Relaxed structures: NbWSe4

One point defect at a time was put into NbWSe4: Nb vacancy; W-on-Nb antisite; Li interstitial. The perfect cell has 24 atoms. Its lattice was held, and the atoms relaxed.

A neutral Nb vacancy in NbWSe4 (Pmmn), 24-atom cell, relaxed in PBE+D3(BJ) (GPAW):
{"group": "Amm2", "cell": {"a": 12.604, "b": 6.697, "c": 11.591}, "sites": [["Nb", "2b", 0.5, 0, 0.465], ["Nb", "4d", 0, 0.248, 0.5385], ["Se", "4c", 0.1342, 0, 0.9565], ["Se", "4c", 0.136, 0, 0.4562], ["Se", "4c", 0.3699, 0, 0.7906], ["Se", "4c", 0.3711, 0, 0.2875], ["Se", "8f", 0.1313, 0.2494, 0.2102], ["Se", "8f", 0.3654, 0.2483, 0.5443], ["W", "2a", 0, 0, 0.295], ["W", "2a", 0, 0, 0.7935], ["W", "4e", 0.5, 0.2405, 0.7034]]}

A neutral W-on-Nb antisite in NbWSe4 (Pmmn), 24-atom cell, relaxed in PBE+D3(BJ) (GPAW):
{"group": "Amm2", "cell": {"a": 12.604, "b": 6.697, "c": 11.591}, "sites": [["Nb", "2b", 0.5, 0, 0.4586], ["Nb", "4d", 0, 0.2488, 0.5371], ["Se", "4c", 0.1356, 0, 0.9569], ["Se", "4c", 0.1365, 0, 0.4568], ["Se", "4c", 0.3672, 0, 0.2898], ["Se", "4c", 0.3696, 0, 0.7917], ["Se", "8f", 0.1305, 0.2497, 0.2098], ["Se", "8f", 0.3672, 0.247, 0.0427], ["W", "2a", 0, 0, 0.2964], ["W", "2a", 0, 0, 0.7956], ["W", "2b", 0.5, 0, 0.9596], ["W", "4e", 0.5, 0.2482, 0.2078]]}

A neutral Li interstitial in NbWSe4 (Pmmn), 24-atom cell, relaxed in PBE+D3(BJ) (GPAW):
25
Lattice="-3.3483 0 -5.7955 3.3483 0 -5.7955 0 -12.6036 0" pbc="T T T"
Se 0.007 -10.89 -11.124
W -0.016 -6.363 -11.096
Se -0.019 -1.582 -11.143
Se 0.004 -8.049 -9.201
Se -0.03 -4.672 -9.188
Nb -0.016 -12.547 -9.141
Se 1.674 -10.857 -8.195
Se -1.674 -10.844 -8.193
Nb -1.674 -6.376 -8.236
Nb 1.674 -6.357 -8.23
Se -1.674 -1.662 -8.189
Se 1.674 -1.627 -8.156
W -1.674 -12.541 -6.321
W 1.674 -12.526 -6.297
Se -1.674 -8.013 -6.256
Se 1.674 -8.019 -6.265
Se -1.674 -4.718 -6.284
Se 1.674 -4.686 -6.263
Se -0.007 -10.89 -5.328
W 0.016 -6.363 -5.301
Se 0.019 -1.582 -5.347
Li -1.674 -3.142 -4.34
Se -0.004 -8.049 -3.406
Se 0.03 -4.672 -3.393
Nb 0.016 -12.547 -3.346
